Computed properties of HfPt2Se3Te3 (P31m)

This crystal was modelled from TiPt2Se3Te3 (P31m; itself made from PtSe2 by substitution) by replacing Ti by Hf.

Method
VASP relaxed the cell in r2SCAN+D3(BJ), with PBE PAW potentials (Se, Te, Hf_pv, Pt), a 500 eV cutoff, Gaussian smearing of 0.1 eV. That geometry also served for the hybrid HSE06+D3(BJ) (VASP). A copy was also relaxed with rev-vdW-DF2 (VASP).

Computing times, on virtual CPUs of a shared Intel Xeon server
Method | k-points | One run
r2SCAN+D3(BJ) (VASP) | 6×6×6 | not given
r2SCAN+D3(BJ) (GPAW) | 6×6×6 | 20 min on 8 CPUs
rev-vdW-DF2 (VASP) | 6×6×6 | not given
r2SCAN-L (VASP) | 6×6×6 | not given
r2SCAN (VASP) | 6×6×6 | not given
HSE06+D3(BJ) (VASP) | 6×6×6 | not given
One run is the wall time to compute the 9-atom cell from scratch, at fixed geometry with those k-points, plus any analysis of its bands, orbitals and charges, which differs between methods. HSE06+D3(BJ) (VASP) takes its exact exchange from every second k-point along each axis.

A machine-learned potential finds that this structure, once disturbed, distorts and gains at least 7 meV per atom. Spin-orbit coupling is left out of the properties listed below, though the crystal holds Pt and Te.

Properties
Property | r2SCAN+D3(BJ) | HSE06+D3(BJ) | rev-vdW-DF2
Band gap (eV) | 0.57 | 0.87 | 0.32
Formation energy (eV/atom) | −0.622 | n/a | −0.511
Volume per atom (Å³) | 26.53 | n/a | 26.51
Harmonic-mean electron mass (m_e) | 0.540 | n/a | 0.481
Harmonic-mean hole mass (m_e) | 0.77 | n/a | 0.74

In r2SCAN+D3(BJ) the gap is indirect; the valence edge is mainly Se p and Te p; the conduction edge is mainly Pt d and Te p.

Structure
The crystal is trigonal (P31m). Its primitive cell in extended XYZ format, in Å:
9
Lattice="-3.2759 5.674 0 -3.2759 -5.674 0 0 0 6.4229" pbc="T T T"
Hf 0 0 6.135
Se -2.121 3.674 4.945
Se -2.309 0 4.945
Se -2.121 -3.674 4.945
Te -1.137 1.969 1.573
Te -1.137 -1.969 1.573
Te -4.278 0 1.573
Pt -3.276 -1.891 0.001
Pt -3.276 1.891 0.001

Hf has 3 Se at 2.60 and 3 Te at 2.94 Å.